Relaxed structures: Sr2GaSbO6

One point defect at a time was put into Sr2GaSbO6: O vacancy (4-fold site); Sb vacancy. The perfect cell has 40 atoms. Its lattice was held, and the atoms relaxed.

Sr2GaSbO6 (I4/m), relaxed in r2SCAN+rVV10:
{"group": "I4/m", "cell": {"a": 5.519, "c": 7.939}, "sites": [["Ga", "2a", 0, 0, 0], ["O", "4e", 0, 0, 0.2511], ["O", "8h", 0.2148, 0.7154, 0], ["Sb", "2b", 0, 0, 0.5], ["Sr", "4d", 0, 0.5, 0.25]]}

A neutral O vacancy (4-fold site) in Sr2GaSbO6 (I4/m), 40-atom cell, relaxed in r2SCAN:
39
Lattice="-5.5354 -5.5354 0 -5.5354 5.5354 0 0 5.5354 -7.9611" pbc="T T T"
Ga -5.532 5.542 -7.951
Sb -2.776 2.748 -7.916
O -4.34 3.944 -7.928
O -1.582 4.313 -7.9
O -3.947 6.711 -7.927
O -6.73 7.116 -7.87
O -5.534 0.02 -6.049
O -8.283 2.768 -6.024
Sr -5.587 2.786 -6.034
Sr -8.286 5.487 -6.019
O -5.564 5.491 -5.96
Sr -5.471 8.369 -5.957
O -2.878 2.684 -5.903
Sr -2.751 5.559 -5.946
O -6.649 -1.461 -3.981
Sb -5.414 0.172 -3.981
O -7.207 1.216 -3.981
O -1.65 1.18 -3.981
Ga -8.298 2.762 -3.981
Ga -2.593 2.897 -3.981
O -6.702 3.933 -3.981
O -9.456 4.263 -3.981
O -3.987 4.264 -3.981
Sb -5.559 5.518 -3.981
O -4.39 7.08 -3.981
O -2.878 2.684 -2.059
Sr -5.471 -2.702 -2.004
Sr -8.287 0.024 -2.015
O -5.564 5.491 -2.001
O -5.534 0.02 -1.912
Sr -2.75 -0.049 -1.942
O -8.283 2.768 -1.937
Sr -5.587 2.786 -1.927
O -6.73 -3.955 -0.091
O -7.118 -1.222 -0.062
Ga -11.068 0.007 -0.01
O -9.483 1.176 -0.034
Sb -2.776 2.748 -0.045
O -4.34 3.944 -0.033

A neutral O vacancy (4-fold site) in Sr2GaSbO6 (I4/m), 40-atom cell, relaxed in PBEsol:
39
Lattice="-5.5186 -5.5186 0 -5.5186 5.5186 0 0 5.5186 -7.9971" pbc="T T T"
O -4.369 3.901 -7.974
Ga -5.518 5.53 -7.987
Sb -2.767 2.741 -7.949
O -1.612 4.344 -7.915
O -3.898 6.648 -7.949
O -6.663 7.137 -7.889
O -5.506 0.042 -6.078
O -8.249 2.766 -6.052
Sr -5.571 2.778 -6.073
Sr -8.264 5.473 -6.054
O -5.555 5.463 -5.989
Sr -2.753 5.541 -5.965
Sr -5.446 8.353 -5.981
O -2.9 2.663 -5.924
O -6.593 -1.498 -3.999
Sb -5.405 0.176 -3.999
O -1.696 1.134 -3.999
O -7.232 1.171 -3.999
Ga -8.267 2.755 -3.999
Ga -2.588 2.878 -3.999
O -6.625 3.854 -3.999
O -9.382 4.289 -3.999
O -3.925 4.299 -3.999
Sb -5.547 5.498 -3.999
O -4.419 7.105 -3.999
O -2.9 2.663 -2.073
Sr -5.446 -2.684 -2.016
Sr -8.272 0.022 -2.032
O -5.555 5.463 -2.008
O -5.506 0.042 -1.919
Sr -2.745 -0.045 -1.943
O -8.249 2.766 -1.945
Sr -5.571 2.778 -1.924
O -6.663 -3.901 -0.108
O -7.13 -1.175 -0.082
Ga -5.518 -5.508 -0.01
O -9.416 1.129 -0.048
Sb -2.767 2.741 -0.048
O -4.369 3.901 -0.023

A neutral O vacancy (4-fold site) in Sr2GaSbO6 (I4/m), 40-atom cell, relaxed in r2SCAN+rVV10:
39
Lattice="-5.5186 -5.5186 0 -5.5186 5.5186 0 0 5.5186 -7.939" pbc="T T T"
Sb -2.767 2.739 -7.896
O -4.328 3.933 -7.907
O -1.576 4.302 -7.879
Ga -5.515 5.525 -7.928
O -3.935 6.688 -7.904
O -6.706 7.094 -7.852
O -5.517 0.019 -6.029
O -8.258 2.76 -6.003
Sr -5.568 2.776 -6.013
Sr -8.262 5.469 -6.002
O -2.867 2.676 -5.888
O -5.547 5.477 -5.944
Sr -2.741 5.539 -5.928
Sr -5.459 8.345 -5.939
O -6.632 -1.454 -3.969
Sb -5.391 0.181 -3.969
O -7.182 1.211 -3.969
O -1.646 1.177 -3.969
Ga -8.275 2.753 -3.969
Ga -2.588 2.885 -3.969
O -6.688 3.922 -3.969
O -3.979 4.245 -3.969
O -9.431 4.254 -3.969
Sb -5.543 5.502 -3.969
O -4.373 7.061 -3.969
O -2.867 2.676 -2.051
Sr -5.459 -2.692 -2
Sr -8.26 0.02 -2.011
O -5.547 5.477 -1.995
O -5.517 0.019 -1.91
Sr -2.743 -0.049 -1.937
O -8.258 2.76 -1.936
Sr -5.568 2.776 -1.926
O -6.706 -3.943 -0.087
O -7.094 -1.217 -0.06
Ga -11.034 0.007 -0.011
O -9.454 1.169 -0.035
Sb -2.767 2.739 -0.043
O -4.328 3.933 -0.032

A neutral Sb vacancy in Sr2GaSbO6 (I4/m), 40-atom cell, spin-polarized, relaxed in r2SCAN:
{"group": "I4/m", "cell": {"a": 7.828, "c": 15.922}, "sites": [["Ga", "4c", 0, 0.5, 0], ["Ga", "4e", 0, 0, 0.2406], ["O", "4e", 0, 0, 0.1226], ["O", "4e", 0, 0, 0.3688], ["O", "8g", 0, 0.5, 0.1271], ["O", "8h", 0.0141, 0.2605, 0.5], ["O", "8h", 0.0177, 0.2497, 0], ["O", "16i", 0.0402, 0.7508, 0.2496], ["Sb", "2a", 0, 0, 0], ["Sb", "4d", 0, 0.5, 0.25], ["Sr", "16i", 0.2357, 0.2363, 0.3805]]}

A neutral Sb vacancy in Sr2GaSbO6 (I4/m), 40-atom cell, spin-polarized, relaxed in PBEsol:
{"group": "I4/m", "cell": {"a": 7.804, "c": 15.994}, "sites": [["Ga", "4c", 0, 0.5, 0], ["Ga", "4e", 0, 0, 0.2432], ["O", "4e", 0, 0, 0.1238], ["O", "4e", 0, 0, 0.3637], ["O", "8g", 0, 0.5, 0.1263], ["O", "8h", 0.0184, 0.262, 0.5], ["O", "8h", 0.0294, 0.249, 0], ["O", "16i", 0.0497, 0.7491, 0.2493], ["Sb", "2a", 0, 0, 0], ["Sb", "4d", 0, 0.5, 0.25], ["Sr", "16i", 0.235, 0.7648, 0.3824]]}

A neutral Sb vacancy in Sr2GaSbO6 (I4/m), 40-atom cell, spin-polarized, relaxed in r2SCAN+rVV10:
{"group": "I4/m", "cell": {"a": 7.804, "c": 15.878}, "sites": [["Ga", "4c", 0, 0.5, 0], ["Ga", "4e", 0, 0, 0.2409], ["O", "4e", 0, 0, 0.1227], ["O", "4e", 0, 0, 0.3694], ["O", "8g", 0, 0.5, 0.1268], ["O", "8h", 0.0113, 0.2586, 0.5], ["O", "8h", 0.0156, 0.2502, 0], ["O", "16i", 0.0409, 0.7509, 0.2498], ["Sb", "2a", 0, 0, 0], ["Sb", "4d", 0, 0.5, 0.25], ["Sr", "16i", 0.2356, 0.2368, 0.3808]]}
